Relaxed structures: CaMgFeH6

In CaMgFeH6, one Fe atom in 4 was replaced by Al, Cu or In. All runs used one cell of 36 atoms, in which the atoms and the lattice relaxed.

CaMgFeH6 (F-43m), relaxed in r2SCAN (VASP):
{"group": "F-43m", "cell": {"a": 6.685}, "sites": [["Ca", "4d", 0.25, 0.25, 0.75], ["Fe", "4a", 0, 0, 0], ["H", "24f", 0, 0, 0.2354], ["Mg", "4c", 0.25, 0.25, 0.25]]}

CaMgFeH6 (F-43m), relaxed in PW91 (VASP):
{"group": "F-43m", "cell": {"a": 6.711}, "sites": [["Ca", "4d", 0.25, 0.25, 0.75], ["Fe", "4a", 0, 0, 0], ["H", "24f", 0, 0, 0.2359], ["Mg", "4c", 0.25, 0.25, 0.25]]}

Al substituting for Fe in CaMgFeH6 (F-43m), 1 in 4, spin-polarized, relaxed in r2SCAN (VASP):
{"group": "P-43m", "cell": {"a": 6.768}, "sites": [["Al", "1a", 0, 0, 0], ["Ca", "4e", 0.2464, 0.2464, 0.7536], ["Fe", "3c", 0, 0.5, 0.5], ["H", "6f", 0, 0, 0.2514], ["H", "6g", 0.2375, 0.5, 0.5], ["H", "12h", 0, 0.2668, 0.5], ["Mg", "4e", 0.2785, 0.2785, 0.2785]]}

Al substituting for Fe in CaMgFeH6 (F-43m), 1 in 4, spin-polarized, relaxed in PBEsol (GPAW):
{"group": "P-43m", "cell": {"a": 6.72}, "sites": [["Al", "1a", 0, 0, 0], ["Ca", "4e", 0.2477, 0.2477, 0.7523], ["Fe", "3c", 0, 0.5, 0.5], ["H", "6f", 0, 0, 0.2571], ["H", "6g", 0.239, 0.5, 0.5], ["H", "12h", 0, 0.2643, 0.5], ["Mg", "4e", 0.2743, 0.2743, 0.2743]]}

Al substituting for Fe in CaMgFeH6 (F-43m), 1 in 4, spin-polarized, relaxed in PW91 (VASP):
{"group": "P-43m", "cell": {"a": 6.79}, "sites": [["Al", "1a", 0, 0, 0], ["Ca", "4e", 0.2463, 0.2463, 0.7537], ["Fe", "3c", 0, 0.5, 0.5], ["H", "6f", 0, 0, 0.2529], ["H", "6g", 0.2376, 0.5, 0.5], ["H", "12h", 0, 0.2662, 0.5], ["Mg", "4e", 0.2777, 0.2777, 0.2777]]}

In substituting for Fe in CaMgFeH6 (F-43m), 1 in 4, spin-polarized, relaxed in r2SCAN (VASP):
{"group": "R3", "cell": {"a": 9.659, "c": 11.995}, "sites": [["Ca", "3a", 0, 0, 0.2479], ["Ca", "9b", 0.0061, 0.5027, 0.2491], ["Fe", "9b", 0.0012, 0.5039, 0.0017], ["H", "9b", 0.0017, 0.2597, 0.2741], ["H", "9b", 0.0242, 0.7723, 0.2453], ["H", "9b", 0.0584, 0.6703, 0.4034], ["H", "9b", 0.0714, 0.8921, 0.9003], ["H", "9b", 0.0852, 0.9103, 0.4129], ["H", "9b", 0.1187, 0.4279, 0.4165], ["H", "9b", 0.1712, 0.0252, 0.0898], ["H", "9b", 0.1775, 0.091, 0.5895], ["In", "3a", 0, 0, 0.9942], ["Mg", "3a", 0, 0, 0.7269], ["Mg", "9b", 0.1817, 0.3724, 0.0928]]}

In substituting for Fe in CaMgFeH6 (F-43m), 1 in 4, spin-polarized, relaxed in PBEsol (GPAW):
{"group": "R3", "cell": {"a": 9.582, "c": 11.782}, "sites": [["Ca", "3a", 0, 0, 0.2509], ["Ca", "9b", 0.0033, 0.5025, 0.2496], ["Fe", "9b", 0.0004, 0.5018, 0.0008], ["H", "9b", 0.0058, 0.2571, 0.2633], ["H", "9b", 0.0157, 0.7619, 0.2495], ["H", "9b", 0.0767, 0.6734, 0.4093], ["H", "9b", 0.0846, 0.9101, 0.4128], ["H", "9b", 0.0859, 0.8996, 0.9025], ["H", "9b", 0.1002, 0.4179, 0.4141], ["H", "9b", 0.1751, 0.0879, 0.5886], ["H", "9b", 0.1841, 0.0574, 0.0931], ["In", "3a", 0, 0, 0.998], ["Mg", "3a", 0, 0, 0.7263], ["Mg", "9b", 0.1785, 0.3682, 0.0928]]}

In substituting for Fe in CaMgFeH6 (F-43m), 1 in 4, spin-polarized, relaxed in PW91 (VASP):
{"group": "R3", "cell": {"a": 9.687, "c": 12.009}, "sites": [["Ca", "3a", 0, 0, 0.2486], ["Ca", "9b", 0.0056, 0.5031, 0.2494], ["Fe", "9b", 0.001, 0.5035, 0.0018], ["H", "9b", 0.0029, 0.2594, 0.2716], ["H", "9b", 0.0219, 0.7697, 0.2467], ["H", "9b", 0.0633, 0.671, 0.4053], ["H", "9b", 0.0745, 0.893, 0.9006], ["H", "9b", 0.0847, 0.91, 0.4128], ["H", "9b", 0.1137, 0.4248, 0.4164], ["H", "9b", 0.1744, 0.0311, 0.091], ["H", "9b", 0.1771, 0.0903, 0.5897], ["In", "3a", 0, 0, 0.9949], ["Mg", "3a", 0, 0, 0.7265], ["Mg", "9b", 0.1798, 0.3712, 0.0931]]}
